Relaxed structures: RuIr

The amount of Ni in RuIr was varied, by putting it in place of one Ir atom (next to 12 Ir) in cells of 32 and 8 atoms. In each cell the atoms and the lattice relaxed.

RuIr (P-6m2), relaxed in WC (Quantum ESPRESSO):
{"group": "P-6m2", "cell": {"a": 2.715, "c": 17.314}, "sites": [["Ir", "1e", "2/3", "1/3", 0], ["Ir", "1f", "2/3", "1/3", 0.5], ["Ir", "2g", 0, 0, 0.3706], ["Ru", "2g", 0, 0, 0.1263], ["Ru", "2i", "2/3", "1/3", 0.2461]]}

RuIr (P-6m2), relaxed in SCAN (VASP):
{"group": "P-6m2", "cell": {"a": 2.685, "c": 17.131}, "sites": [["Ir", "1e", "2/3", "1/3", 0], ["Ir", "1f", "2/3", "1/3", 0.5], ["Ir", "2g", 0, 0, 0.3709], ["Ru", "2g", 0, 0, 0.1265], ["Ru", "2i", "2/3", "1/3", 0.2463]]}

RuIr (P-6m2), relaxed in HSE12s (our DFT code):
{"group": "P-6m2", "cell": {"a": 2.693, "c": 17.14}, "sites": [["Ir", "1e", "2/3", "1/3", 0], ["Ir", "1f", "2/3", "1/3", 0.5], ["Ir", "2g", 0, 0, 0.3703], ["Ru", "2g", 0, 0, 0.1268], ["Ru", "2i", "2/3", "1/3", 0.246]]}

RuIr (P-6m2), relaxed in HSE06 (our DFT code):
{"group": "P-6m2", "cell": {"a": 2.703, "c": 17.197}, "sites": [["Ir", "1e", "2/3", "1/3", 0], ["Ir", "1f", "2/3", "1/3", 0.5], ["Ir", "2g", 0, 0, 0.3705], ["Ru", "2g", 0, 0, 0.1268], ["Ru", "2i", "2/3", "1/3", 0.2461]]}

Ni substituting for Ir (next to 12 Ir) in RuIr (P-6m2), 6.25% Ni, relaxed in r2SCAN (our DFT code):
{"group": "P-6m2", "cell": {"a": 5.432, "c": 17.24}, "sites": [["Ir", "1a", 0, 0, 0], ["Ir", "2i", "2/3", "1/3", 0.3731], ["Ir", "3j", 0.5004, 0.0008, 0], ["Ir", "3k", 0.5005, 0.0011, 0.5], ["Ir", "6n", 0.166, 0.332, 0.3721], ["Ni", "1b", 0, 0, 0.5], ["Ru", "2g", 0, 0, 0.2478], ["Ru", "2i", "2/3", "1/3", 0.1273], ["Ru", "6n", 0.1663, 0.3327, 0.1265], ["Ru", "6n", 0.5005, 0.0011, 0.2473]]}

Ni substituting for Ir (next to 12 Ir) in RuIr (P-6m2), 6.25% Ni, relaxed in PBEsol (our DFT code):
{"group": "P-6m2", "cell": {"a": 5.409, "c": 17.182}, "sites": [["Ir", "1a", 0, 0, 0], ["Ir", "2i", "2/3", "1/3", 0.3731], ["Ir", "3j", 0.5004, 0.0008, 0], ["Ir", "3k", 0.5004, 0.0009, 0.5], ["Ir", "6n", 0.166, 0.332, 0.3721], ["Ni", "1b", 0, 0, 0.5], ["Ru", "2g", 0, 0, 0.2478], ["Ru", "2i", "2/3", "1/3", 0.1271], ["Ru", "6n", 0.1663, 0.3327, 0.1264], ["Ru", "6n", 0.5004, 0.0008, 0.2473]]}

Ni substituting for Ir (next to 12 Ir) in RuIr (P-6m2), 6.25% Ni, relaxed in HSE06 (our DFT code):
{"group": "P-6m2", "cell": {"a": 5.4, "c": 17.122}, "sites": [["Ir", "1a", 0, 0, 0], ["Ir", "2i", "2/3", "1/3", 0.3731], ["Ir", "3j", 0.5004, 0.0009, 0], ["Ir", "3k", 0.5003, 0.0006, 0.5], ["Ir", "6n", 0.1662, 0.3324, 0.3711], ["Ni", "1b", 0, 0, 0.5], ["Ru", "2g", 0, 0, 0.2474], ["Ru", "2i", "2/3", "1/3", 0.1275], ["Ru", "6n", 0.1662, 0.3323, 0.1268], ["Ru", "6n", 0.501, 0.002, 0.2469]]}

Ni substituting for Ir (next to 12 Ir) in RuIr (P-6m2), 25% Ni, relaxed in r2SCAN (our DFT code):
8
Lattice="2.7079 0 0 -1.3539 2.3451 0 0 0 16.9494" pbc="T T T"
Ir 0 0 0
Ru 0 1.563 2.194
Ru 0 0 4.281
Ir 0 1.563 6.426
Ni 0 0 8.475
Ir 0 1.563 10.523
Ru 0 0 12.668
Ru 0 1.563 14.755

Ni substituting for Ir (next to 12 Ir) in RuIr (P-6m2), 25% Ni, relaxed in PBEsol (our DFT code):
8
Lattice="2.6956 0 0 -1.3478 2.3345 0 0 0 16.9048" pbc="T T T"
Ir 0 0 0
Ru 0 1.556 2.185
Ru 0 0 4.268
Ir 0 1.556 6.404
Ni 0 0 8.452
Ir 0 1.556 10.501
Ru 0 0 12.637
Ru 0 1.556 14.72

Ni substituting for Ir (next to 12 Ir) in RuIr (P-6m2), 25% Ni, relaxed in WC (Quantum ESPRESSO):
8
Lattice="2.7029 0 0 -1.3515 2.3408 0 0 0 16.9392" pbc="T T T"
Ir 0 0 0
Ru 0 1.561 2.191
Ru 0 0 4.276
Ir 0 1.561 6.419
Ni 0 0 8.47
Ir 0 1.561 10.52
Ru 0 0 12.663
Ru 0 1.561 14.748

Ni substituting for Ir (next to 12 Ir) in RuIr (P-6m2), 25% Ni, relaxed in SCAN (VASP):
8
Lattice="2.6757 0 0 -1.3379 2.3172 0 0 0 16.7652" pbc="T T T"
Ir 0 0 0
Ru 0 1.545 2.171
Ru 0 0 4.232
Ir 0 1.545 6.35
Ni 0 0 8.383
Ir 0 1.545 10.416
Ru 0 0 12.534
Ru 0 1.545 14.594

Ni substituting for Ir (next to 12 Ir) in RuIr (P-6m2), 25% Ni, relaxed in HSE12s (our DFT code):
8
Lattice="2.6845 0 0 -1.3423 2.3249 0 0 0 16.765" pbc="T T T"
Ir 0 0 0
Ru 0 1.55 2.176
Ru 0 0 4.234
Ir 0 1.55 6.346
Ni 0 0 8.383
Ir 0 1.55 10.419
Ru 0 0 12.531
Ru 0 1.55 14.589

Ni substituting for Ir (next to 12 Ir) in RuIr (P-6m2), 25% Ni, relaxed in HSE06 (our DFT code):
8
Lattice="2.692 0 0 -1.346 2.3314 0 0 0 16.8438" pbc="T T T"
Ir 0 0 0
Ru 0 1.554 2.184
Ru 0 0 4.253
Ir 0 1.554 6.372
Ni 0 0 8.422
Ir 0 1.554 10.472
Ru 0 0 12.591
Ru 0 1.554 14.66
